Relaxed structures: MgCd2ZnO4

In MgCd2ZnO4, a fraction x of the O atoms was replaced by S. Every composition used one cell of 8 atoms with 4 of these sites, and the atoms and the lattice relaxed.

MgCd2ZnO4 (Pm), relaxed in HSE06 (our DFT code):
{"group": "Pm", "cell": {"a": 5.47, "b": 3.403, "c": 5.988, "beta": 90.05}, "sites": [["Cd", "1a", 0.0001, 0, 0.1728], ["Cd", "1a", 0.5037, 0, 0.8285], ["Mg", "1b", 0.5009, 0.5, 0.3375], ["O", "1a", 0.0967, 0, 0.8166], ["O", "1a", 0.5949, 0, 0.1856], ["O", "1b", 0.1423, 0.5, 0.3586], ["O", "1b", 0.6398, 0.5, 0.6395], ["Zn", "1b", 0.0003, 0.5, 0.6609]]}

MgCd2ZnO4 (Pm), relaxed in r2SCAN (our DFT code):
{"group": "Pm", "cell": {"a": 5.462, "b": 3.391, "c": 5.994, "beta": 90.12}, "sites": [["Cd", "1a", 0, 0, 0.1725], ["Cd", "1a", 0.5036, 0, 0.8284], ["Mg", "1b", 0.5012, 0.5, 0.3372], ["O", "1a", 0.0951, 0, 0.8161], ["O", "1a", 0.5935, 0, 0.1855], ["O", "1b", 0.1431, 0.5, 0.3612], ["O", "1b", 0.6416, 0.5, 0.6378], ["Zn", "1b", 0.0007, 0.5, 0.6612]]}

MgCd2ZnO4 (Pm), relaxed in PBE0-1/3 (our DFT code):
{"group": "Pm", "cell": {"a": 5.446, "b": 3.392, "c": 5.967, "beta": 90.05}, "sites": [["Cd", "1a", 0.0004, 0, 0.1729], ["Cd", "1a", 0.5038, 0, 0.8283], ["Mg", "1b", 0.501, 0.5, 0.3376], ["O", "1a", 0.0966, 0, 0.8167], ["O", "1a", 0.595, 0, 0.1853], ["O", "1b", 0.1421, 0.5, 0.3584], ["O", "1b", 0.6395, 0.5, 0.6397], ["Zn", "1b", 0.0004, 0.5, 0.661]]}

MgCd2ZnO4 (Pm), relaxed in LDA (SIESTA):
{"group": "Pm", "cell": {"a": 5.402, "b": 3.371, "c": 5.938, "beta": 90.22}, "sites": [["Cd", "1a", 0.0004, 0, 0.1719], ["Cd", "1a", 0.5036, 0, 0.8279], ["Mg", "1b", 0.5018, 0.5, 0.3364], ["O", "1a", 0.0958, 0, 0.8163], ["O", "1a", 0.5943, 0, 0.184], ["O", "1b", 0.1404, 0.5, 0.3608], ["O", "1b", 0.6412, 0.5, 0.6402], ["Zn", "1b", 0.0013, 0.5, 0.6626]]}

MgCd2ZnSO3 (Pm), relaxed in HSE06 (our DFT code):
{"group": "Pm", "cell": {"a": 5.644, "b": 3.592, "c": 6.243, "beta": 91.2}, "sites": [["Cd", "1a", 0.5546, 0, 0.1675], ["Cd", "1a", 0.9848, 0, 0.7916], ["Mg", "1b", 0.4902, 0.5, 0.664], ["O", "1a", 0.5918, 0, 0.8053], ["O", "1b", 0.1377, 0.5, 0.651], ["O", "1b", 0.634, 0.5, 0.3725], ["S", "1a", 0.1041, 0, 0.1766], ["Zn", "1b", 0.9815, 0.5, 0.3713]]}

MgCd2ZnSO3 (Pm), relaxed in PBEsol (our DFT code):
{"group": "Pm", "cell": {"a": 5.629, "b": 3.576, "c": 6.197, "beta": 91.28}, "sites": [["Cd", "1a", 0.5542, 0, 0.1672], ["Cd", "1a", 0.9832, 0, 0.7918], ["Mg", "1b", 0.4907, 0.5, 0.6656], ["O", "1a", 0.5906, 0, 0.8058], ["O", "1b", 0.1374, 0.5, 0.651], ["O", "1b", 0.635, 0.5, 0.3722], ["S", "1a", 0.1054, 0, 0.1771], ["Zn", "1b", 0.9824, 0.5, 0.3692]]}

MgCd2ZnSO3 (Pm), relaxed in r2SCAN (our DFT code):
{"group": "Pm", "cell": {"a": 5.638, "b": 3.587, "c": 6.228, "beta": 91.4}, "sites": [["Cd", "1a", 0.5556, 0, 0.1677], ["Cd", "1a", 0.9834, 0, 0.7894], ["Mg", "1b", 0.4904, 0.5, 0.6652], ["O", "1a", 0.5897, 0, 0.8053], ["O", "1b", 0.1389, 0.5, 0.6503], ["O", "1b", 0.6352, 0.5, 0.3748], ["S", "1a", 0.1032, 0, 0.1771], ["Zn", "1b", 0.9824, 0.5, 0.3702]]}

MgCd2ZnS2O2 (Pm), relaxed in PBEsol (our DFT code):
{"group": "Pm", "cell": {"a": 5.79, "b": 3.813, "c": 6.426, "beta": 90.51}, "sites": [["Cd", "1a", 0.0399, 0, 0.8069], ["Cd", "1a", 0.5442, 0, 0.1937], ["Mg", "1b", 0.463, 0.5, 0.6157], ["O", "1b", 0.1265, 0.5, 0.6448], ["O", "1b", 0.6318, 0.5, 0.3542], ["S", "1a", 0.1008, 0, 0.2013], ["S", "1a", 0.6023, 0, 0.8106], ["Zn", "1b", 0.9702, 0.5, 0.3728]]}

MgCd2ZnS2O2 (Pm), relaxed in r2SCAN (our DFT code):
{"group": "Pm", "cell": {"a": 5.785, "b": 3.842, "c": 6.469, "beta": 90.38}, "sites": [["Cd", "1a", 0.0425, 0, 0.805], ["Cd", "1a", 0.5476, 0, 0.1948], ["Mg", "1b", 0.4638, 0.5, 0.616], ["O", "1b", 0.1275, 0.5, 0.6437], ["O", "1b", 0.6303, 0.5, 0.3557], ["S", "1a", 0.0981, 0, 0.2018], ["S", "1a", 0.5992, 0, 0.8086], ["Zn", "1b", 0.9698, 0.5, 0.3744]]}

MgCd2ZnS2O2 (Pm), relaxed in PBE0-1/3 (our DFT code):
{"group": "Pm", "cell": {"a": 5.792, "b": 3.826, "c": 6.46, "beta": 90.35}, "sites": [["Cd", "1a", 0.0415, 0, 0.8053], ["Cd", "1a", 0.5463, 0, 0.1945], ["Mg", "1b", 0.4631, 0.5, 0.6155], ["O", "1b", 0.1283, 0.5, 0.6443], ["O", "1b", 0.63, 0.5, 0.3558], ["S", "1a", 0.1001, 0, 0.1999], ["S", "1a", 0.6007, 0, 0.8091], ["Zn", "1b", 0.9688, 0.5, 0.3755]]}

MgCd2ZnS2O2 (Pm), relaxed in LDA (SIESTA):
{"group": "Pm", "cell": {"a": 5.757, "b": 3.798, "c": 6.366, "beta": 90.54}, "sites": [["Cd", "1a", 0.0407, 0, 0.8074], ["Cd", "1a", 0.5454, 0, 0.193], ["Mg", "1b", 0.4619, 0.5, 0.6141], ["O", "1b", 0.1258, 0.5, 0.6474], ["O", "1b", 0.6312, 0.5, 0.3516], ["S", "1a", 0.1022, 0, 0.2029], ["S", "1a", 0.603, 0, 0.8081], ["Zn", "1b", 0.9685, 0.5, 0.3755]]}

MgCd2ZnS3O (Pm), relaxed in HSE06 (our DFT code):
{"group": "Pm", "cell": {"a": 6.28, "b": 3.91, "c": 6.718, "beta": 91.21}, "sites": [["Cd", "1a", 0.0109, 0, 0.7973], ["Cd", "1a", 0.515, 0, 0.1705], ["Mg", "1b", 0.4411, 0.5, 0.6618], ["O", "1b", 0.1296, 0.5, 0.6481], ["S", "1a", 0.1113, 0, 0.1809], ["S", "1a", 0.605, 0, 0.8134], ["S", "1b", 0.6472, 0.5, 0.3622], ["Zn", "1b", 0.0187, 0.5, 0.3658]]}

MgCd2ZnS3O (Pm), relaxed in PBEsol (our DFT code):
{"group": "Pm", "cell": {"a": 6.262, "b": 3.873, "c": 6.64, "beta": 91.2}, "sites": [["Cd", "1a", 0.0098, 0, 0.7974], ["Cd", "1a", 0.5134, 0, 0.1714], ["Mg", "1b", 0.4402, 0.5, 0.6621], ["O", "1b", 0.1272, 0.5, 0.648], ["S", "1a", 0.1121, 0, 0.1814], ["S", "1a", 0.6076, 0, 0.8144], ["S", "1b", 0.6503, 0.5, 0.3618], ["Zn", "1b", 0.0182, 0.5, 0.3635]]}

MgCd2ZnS3O (Pm), relaxed in r2SCAN (our DFT code):
{"group": "Pm", "cell": {"a": 6.272, "b": 3.898, "c": 6.707, "beta": 91.48}, "sites": [["Cd", "1a", 0.011, 0, 0.7945], ["Cd", "1a", 0.5142, 0, 0.1718], ["Mg", "1b", 0.4416, 0.5, 0.662], ["O", "1b", 0.1295, 0.5, 0.6468], ["S", "1a", 0.1101, 0, 0.1817], ["S", "1a", 0.6046, 0, 0.815], ["S", "1b", 0.6492, 0.5, 0.3641], ["Zn", "1b", 0.0186, 0.5, 0.3642]]}

MgCd2ZnS4 (Pm), relaxed in HSE06 (our DFT code):
{"group": "Pm", "cell": {"a": 6.585, "b": 4.035, "c": 7.018, "beta": 90.12}, "sites": [["Cd", "1a", 0.4962, 0, 0.8279], ["Cd", "1a", 0.9974, 0, 0.1683], ["Mg", "1b", 0.4998, 0.5, 0.3371], ["S", "1a", 0.1083, 0, 0.8187], ["S", "1a", 0.6107, 0, 0.1727], ["S", "1b", 0.1276, 0.5, 0.3517], ["S", "1b", 0.6405, 0.5, 0.6584], ["Zn", "1b", 0.9983, 0.5, 0.6651]]}

MgCd2ZnS4 (Pm), relaxed in PBEsol (our DFT code):
{"group": "Pm", "cell": {"a": 6.536, "b": 3.994, "c": 6.951, "beta": 90.18}, "sites": [["Cd", "1a", 0.4947, 0, 0.827], ["Cd", "1a", 0.9975, 0, 0.1676], ["Mg", "1b", 0.4998, 0.5, 0.3372], ["S", "1a", 0.108, 0, 0.818], ["S", "1a", 0.6121, 0, 0.1705], ["S", "1b", 0.1258, 0.5, 0.3532], ["S", "1b", 0.6426, 0.5, 0.6602], ["Zn", "1b", 0.9983, 0.5, 0.6662]]}

MgCd2ZnS4 (Pm), relaxed in r2SCAN (our DFT code):
{"group": "Pm", "cell": {"a": 6.577, "b": 4.02, "c": 7.005, "beta": 90.18}, "sites": [["Cd", "1a", 0.4954, 0, 0.8273], ["Cd", "1a", 0.9973, 0, 0.1681], ["Mg", "1b", 0.4998, 0.5, 0.3373], ["S", "1a", 0.1073, 0, 0.8178], ["S", "1a", 0.6105, 0, 0.1723], ["S", "1b", 0.1277, 0.5, 0.3537], ["S", "1b", 0.6425, 0.5, 0.6582], ["Zn", "1b", 0.9981, 0.5, 0.6653]]}

MgCd2ZnS4 (Pm), relaxed in PBE0-1/3 (our DFT code):
{"group": "Pm", "cell": {"a": 6.567, "b": 4.025, "c": 7.001, "beta": 90.13}, "sites": [["Cd", "1a", 0.4962, 0, 0.8279], ["Cd", "1a", 0.9974, 0, 0.1683], ["Mg", "1b", 0.4998, 0.5, 0.3371], ["S", "1a", 0.1083, 0, 0.8189], ["S", "1a", 0.6108, 0, 0.1726], ["S", "1b", 0.1275, 0.5, 0.3516], ["S", "1b", 0.6404, 0.5, 0.6585], ["Zn", "1b", 0.9983, 0.5, 0.6652]]}

MgCd2ZnS4 (Pm), relaxed in LDA (SIESTA):
{"group": "Pm", "cell": {"a": 6.504, "b": 3.978, "c": 6.917, "beta": 90.16}, "sites": [["Cd", "1a", 0.4947, 0, 0.827], ["Cd", "1a", 0.9972, 0, 0.1679], ["Mg", "1b", 0.5, 0.5, 0.3367], ["S", "1a", 0.1087, 0, 0.8191], ["S", "1a", 0.6126, 0, 0.1698], ["S", "1b", 0.1256, 0.5, 0.3522], ["S", "1b", 0.6415, 0.5, 0.6606], ["Zn", "1b", 0.9985, 0.5, 0.6667]]}
